Relaxed structures: Sr

In pure Sr, every Sr atom was replaced by Mg, Ca or Ba. Each began in the structure of Sr, and the atoms and the lattice relaxed within its symmetry.

Sr (Fm-3m), relaxed in r2SCAN+D4 (VASP):
{"group": "Fm-3m", "cell": {"a": 6.082}, "sites": [["Sr", "4a", 0, 0, 0]]}

Ba (Fm-3m), relaxed in r2SCAN+D4 (VASP):
{"group": "Fm-3m", "cell": {"a": 6.406}, "sites": [["Ba", "4a", 0, 0, 0]]}
